Relaxed structures: Y3Mn3S8

One point defect at a time was put into Y3Mn3S8: S-on-Mn antisite (6-fold site); Mn vacancy (4-fold site); Y vacancy. The perfect cell has 28 atoms. Its lattice was held, and the atoms relaxed.

Y3Mn3S8 (R-3m), spin-polarized, not the ground state, relaxed in PBEsol:
{"group": "R-3m", "cell": {"a": 7.63, "c": 18.28}, "sites": [["Mn", "3a", 0, 0, 0], ["Mn", "6c", 0, 0, 0.3776], ["S", "6c", 0, 0, 0.2492], ["S", "18h", 0.018, 0.509, 0.7435], ["Y", "9d", 0, 0.5, 0.5]]}

A neutral S-on-Mn antisite (6-fold site) in Y3Mn3S8 (R-3m), 28-atom cell, spin-polarized, not the ground state, relaxed in PBEsol:
{"group": "R-3m", "cell": {"a": 7.63, "c": 36.56}, "sites": [["Mn", "3b", 0, 0, 0.5], ["Mn", "6c", 0, 0, 0.1894], ["Mn", "6c", 0, 0, 0.3127], ["S", "3a", 0, 0, 0], ["S", "6c", 0, 0, 0.125], ["S", "6c", 0, 0, 0.3761], ["S", "18h", 0.0139, 0.5069, 0.1275], ["S", "18h", 0.018, 0.509, 0.6282], ["Y", "18h", 0.0013, 0.5006, 0.2488]]}

A neutral Mn vacancy (4-fold site) in Y3Mn3S8 (R-3m), 28-atom cell, spin-polarized, not the ground state, relaxed in PBEsol:
27
Lattice="-3.815 6.6077 0 3.815 6.6077 0 -3.815 2.2026 -12.1866" pbc="T T T"
Mn -3.815 6.608 -11.414
S -3.815 4.271 -10.829
S -5.839 7.776 -10.829
S -1.791 7.776 -10.829
S -3.815 11.013 -10.621
Y -1.931 3.29 -9.073
Y 0 6.635 -9.073
Y -1.884 9.898 -9.073
S 0 8.81 -7.663
S -1.797 5.443 -7.458
S -3.815 8.938 -7.458
S -2.018 12.05 -7.458
Mn -3.815 6.608 -6.884
Mn 0 4.405 -5.917
S -1.689 3.43 -4.771
S 0 6.355 -4.771
S -2.126 10.038 -4.771
S -3.815 6.608 -4.552
Y -1.884 5.493 -3.102
Y -3.815 8.837 -3.102
Y -1.931 12.101 -3.102
S 0 4.405 -1.531
S -2.012 7.648 -1.401
S 2.012 7.648 -1.401
S 0 11.134 -1.401
Mn 0 8.81 -0.74
Mn -3.815 6.608 -0.012

A neutral Y vacancy in Y3Mn3S8 (R-3m), 28-atom cell, spin-polarized, not the ground state, relaxed in PBEsol:
{"group": "C2/m", "cell": {"a": 13.215, "b": 7.63, "c": 12.958, "beta": 109.87}, "sites": [["Mn", "4i", 0.0667, 0.5, 0.1967], ["Mn", "4i", 0.0699, 0, 0.6847], ["Mn", "4i", 0.2444, 0.5, 0.745], ["S", "4i", 0.12, 0.5, 0.3799], ["S", "4i", 0.1255, 0, 0.8768], ["S", "4i", 0.1282, 0, 0.3627], ["S", "4i", 0.1293, 0.5, 0.8626], ["S", "8j", 0.1337, 0.2363, 0.1371], ["S", "8j", 0.1361, 0.2649, 0.6403], ["Y", "2a", 0, 0, 0], ["Y", "4e", 0.25, 0.25, 0], ["Y", "4f", 0.25, 0.25, 0.5]]}
